Relaxed structures: GaAlAsSb

One point defect at a time was put into GaAlAsSb: As vacancy (site 2 of 2); Al-on-Sb antisite (site 2 of 2). The perfect cell has 32 atoms. Its lattice was held, and the atoms relaxed.

GaAlAsSb (Pm), relaxed in PBEsol (VASP):
{"group": "Pm", "cell": {"a": 7.236, "b": 4.179, "c": 7.249, "beta": 109.37}, "sites": [["Al", "1b", 0.0056, 0.5, 0.5193], ["Al", "1b", 0.4947, 0.5, 0.9821], ["As", "1a", 0.6248, 0, 0.8732], ["As", "1b", 0.1256, 0.5, 0.8782], ["Ga", "1a", 0.5052, 0, 0.5133], ["Ga", "1a", 0.9949, 0, 0.9875], ["Sb", "1a", 0.1252, 0, 0.3747], ["Sb", "1b", 0.624, 0.5, 0.3717]]}

A neutral As vacancy (site 2 of 2) in GaAlAsSb (Pm), 32-atom cell, relaxed in PBEsol (VASP):
31
Lattice="4.8284 0 6.8413 -7.2364 8.3587 -0.0044 -7.2364 -8.3587 -0.0044" pbc="T T T"
Al -10.784 -2.045 0.005
Al -10.784 2.045 0.005
Ga -13.77 0 0.216
Sb -3.636 -2.058 2.242
Sb -3.636 2.058 2.242
Sb -7.245 0 2.507
Sb -7.262 -4.137 2.559
Sb -7.262 4.137 2.559
Sb -3.804 -6.518 2.763
Sb 0.119 0 2.778
Sb -3.804 6.518 2.763
Ga -4.775 -4.148 3.409
Al -1.306 -2.105 3.428
Ga -4.803 0 3.405
Al -1.306 2.105 3.428
Ga -4.775 4.148 3.409
Al -8.529 -2.042 3.527
Al -8.529 2.042 3.527
Ga 2.047 0 4.725
As -4.802 -4.102 5.903
As -1.252 -2.103 5.89
As -4.8 0 5.904
As -1.252 2.103 5.89
As -4.802 4.102 5.903
As -8.349 -2.148 6.002
As -8.349 2.148 6.002
Al 1.246 -2.07 6.337
Al 1.246 2.07 6.337
Ga -2.411 0 6.686
Ga -2.437 -4.152 6.759
Ga -2.437 4.152 6.759

A neutral Al-on-Sb antisite (site 2 of 2) in GaAlAsSb (Pm), 32-atom cell, relaxed in PBEsol (VASP):
32
Lattice="4.8284 0 6.8413 -7.2364 8.3587 -0.0044 -7.2364 -8.3587 -0.0044" pbc="T T T"
Al -3.903 -6.269 2.337
Sb -3.616 -2.043 2.54
Sb -7.376 0.056 2.536
Sb -3.592 2.09 2.543
Sb -7.376 4.124 2.536
Sb -3.616 6.223 2.54
Sb -7.019 -4.206 2.615
Sb 0.217 0.027 2.619
Al -8.411 -2.151 3.536
Al -1.174 -2.028 3.54
Ga -4.905 0.032 3.469
Al -8.781 2.09 3.541
Al -1.142 2.09 3.544
Ga -4.905 4.147 3.469
Ga -4.512 -4.253 3.618
Ga -11.749 0.074 3.614
As -4.849 0.007 5.916
As -4.849 4.172 5.916
As -1.269 -6.269 5.962
As -4.788 -4.161 6.05
As -1.211 -2.084 6.002
As -1.2 2.09 6.002
As -1.211 6.264 6.002
As 2.448 -0.018 6.054
Al -6.028 -2.069 6.71
Al 1.209 -2.11 6.714
Ga -2.444 0.005 6.721
Al -6.061 2.09 6.662
Al 1.23 2.09 6.723
Ga -2.444 4.175 6.721
Ga -2.388 -4.181 6.812
Ga -9.625 0.002 6.807
